Relaxed structures: NaLaTi2O6

In NaLaTi2O6 at 4 GPa, every Ti atom was replaced by Zr or Hf. Each began in the structure of NaLaTi2O6, and the atoms and the lattice relaxed at 4 GPa within its symmetry.

NaLaZr2O6 (I-42m), at 4 GPa, relaxed in PBEsol (VASP):
{"group": "I-42m", "cell": {"a": 5.617, "c": 8.281}, "sites": [["La", "2b", 0, 0, 0.5], ["Na", "2a", 0, 0, 0], ["O", "4c", 0, 0.5, 0], ["O", "8i", 0.1787, 0.1787, 0.7345], ["Zr", "4d", 0, 0.5, 0.25]]}

NaLaHf2O6 (I-42m), at 4 GPa, relaxed in PBEsol (VASP):
{"group": "I-42m", "cell": {"a": 5.584, "c": 8.19}, "sites": [["Hf", "4d", 0, 0.5, 0.25], ["La", "2b", 0, 0, 0.5], ["Na", "2a", 0, 0, 0], ["O", "4c", 0, 0.5, 0], ["O", "8i", 0.1819, 0.1819, 0.737]]}
